Relaxed structures: In2Ga3AlAs6

One point defect at a time was put into In2Ga3AlAs6: Al-on-As antisite (site 6 of 6); As-on-In antisite (site 2 of 2). The perfect cell has 24 atoms. Its lattice was held, and the atoms relaxed.

In2Ga3AlAs6 (P1), relaxed in r2SCAN (VASP):
24
Lattice="0.0023 -4.0947 6.752 -0.0023 -4.0947 -6.752 10.6564 2.0474 0.0037" pbc="T T T"
As 8.419 -2.046 -5.849
Ga 4.755 -4.096 -3.383
In 1.168 -2.047 -3.379
Ga 8.27 -2.049 -3.372
As 5.929 -2.049 -2.643
As 2.493 -4.094 -2.452
As 9.341 -4.095 -2.464
As 9.341 -0.001 -2.464
In 5.937 -6.142 -0.003
Ga 2.351 -4.094 -0.002
Al 9.483 -4.093 0.014
In 5.937 -2.047 -0.003
Ga 2.351 0 -0.002
Al 9.483 0.001 0.014
As 1.171 -6.141 0.732
As 1.171 -2.047 0.732
As 4.615 -4.095 0.921
As 8.421 -2.046 0.903
As 4.615 0 0.921
Ga 4.758 -4.096 3.369
In 1.17 -2.047 3.373
Ga 8.273 -2.049 3.38
As 5.931 -2.049 4.109
As 2.495 -4.094 4.3

In2Ga3AlAs6 (P1), relaxed in PBEsol (GPAW):
24
Lattice="0.0023 -4.1009 6.7494 -0.0023 -4.1009 -6.7494 10.65 2.0504 0.0036" pbc="T T T"
As 8.405 -2.05 -5.854
Ga 4.752 -4.102 -3.378
In 1.167 -2.05 -3.377
Ga 8.272 -2.051 -3.373
As 5.926 -2.052 -2.631
As 2.476 -4.101 -2.458
As 9.347 -4.101 -2.468
As 9.347 0 -2.468
In 5.934 -6.152 -0.003
Ga 2.348 -4.1 0.002
Al 9.473 -4.1 0.011
In 5.934 -2.051 -0.003
Ga 2.348 0.001 0.002
Al 9.473 0.001 0.011
As 1.168 -6.15 0.742
As 1.168 -2.049 0.742
As 4.625 -4.102 0.913
As 8.407 -2.05 0.895
As 4.625 -0.001 0.913
Ga 4.754 -4.102 3.372
In 1.17 -2.05 3.372
Ga 8.274 -2.051 3.377
As 5.928 -2.052 4.118
As 2.479 -4.101 4.291

A neutral Al-on-As antisite (site 6 of 6) in In2Ga3AlAs6 (P1), 24-atom cell, spin-polarized, relaxed in PBEsol (GPAW) (doubtful):
24
Lattice="0.0023 -4.1009 6.7494 -0.0023 -4.1009 -6.7494 10.65 2.0504 0.0036" pbc="T T T"
Al 8.451 -2.036 -5.83
Ga 4.713 -4.091 -3.41
In 1.132 -2.042 -3.372
Ga 8.243 -2.059 -3.331
As 5.89 -2.064 -2.605
As 2.441 -4.1 -2.467
As 9.325 -4.106 -2.451
As 9.314 0.004 -2.457
In 6.018 -6.177 -0.044
Ga 2.412 -4.089 -0.009
Al 9.56 -4.01 0
In 5.903 -2.047 0.026
Al 9.555 -0.072 -0.007
Ga 2.342 0.007 -0.008
As 1.222 -6.117 0.751
As 1.215 -2.061 0.755
As 4.667 -4.155 0.894
As 8.382 -2.039 0.923
As 4.612 0.034 0.886
Ga 4.733 -4.127 3.349
In 1.141 -2.062 3.378
Ga 8.216 -2.048 3.408
As 5.852 -2.054 4.085
As 2.46 -4.103 4.285

A neutral As-on-In antisite (site 2 of 2) in In2Ga3AlAs6 (P1), 24-atom cell, relaxed in r2SCAN (VASP):
24
Lattice="0.0023 -4.0947 6.752 -0.0023 -4.0947 -6.752 10.6564 2.0474 0.0037" pbc="T T T"
As 8.494 -2.048 -5.768
Ga 4.727 -4.059 -3.405
In 1.126 -2.041 -3.382
Ga 8.312 -2.046 -3.334
As 5.945 -2.051 -2.643
As 2.468 -4.085 -2.479
As 9.335 -4.11 -2.429
As 9.319 0.021 -2.42
As 5.948 -6.15 -0.033
Ga 2.362 -4.114 -0.029
Al 9.484 -4.102 0.046
In 5.966 -2.044 -0.004
Ga 2.338 0.01 -0.026
Al 9.503 0.01 0.055
As 1.176 -6.138 0.728
As 1.209 -2.06 0.73
As 4.644 -4.154 0.881
As 8.433 -2.043 0.934
As 4.622 0.054 0.881
Ga 4.744 -4.13 3.35
In 1.155 -2.052 3.366
Ga 8.231 -2.041 3.414
As 5.852 -2.043 4.039
As 2.483 -4.103 4.277

A neutral As-on-In antisite (site 2 of 2) in In2Ga3AlAs6 (P1), 24-atom cell, relaxed in PBEsol (GPAW):
24
Lattice="0.0023 -4.1009 6.7494 -0.0023 -4.1009 -6.7494 10.65 2.0504 0.0036" pbc="T T T"
As 8.442 -2.052 -5.807
Ga 4.73 -4.072 -3.386
In 1.131 -2.05 -3.381
Ga 8.294 -2.052 -3.345
As 5.937 -2.053 -2.629
As 2.455 -4.095 -2.481
As 9.341 -4.111 -2.448
As 9.327 0.011 -2.439
As 5.947 -6.15 -0.021
Ga 2.356 -4.115 -0.02
Al 9.473 -4.102 0.027
In 5.971 -2.043 -0.003
Ga 2.346 0.009 -0.022
Al 9.49 0.002 0.037
As 1.17 -6.153 0.738
As 1.198 -2.055 0.741
As 4.654 -4.136 0.887
As 8.425 -2.048 0.927
As 4.644 0.044 0.886
Ga 4.741 -4.131 3.365
In 1.157 -2.055 3.366
Ga 8.24 -2.049 3.412
As 5.865 -2.048 4.074
As 2.465 -4.11 4.27
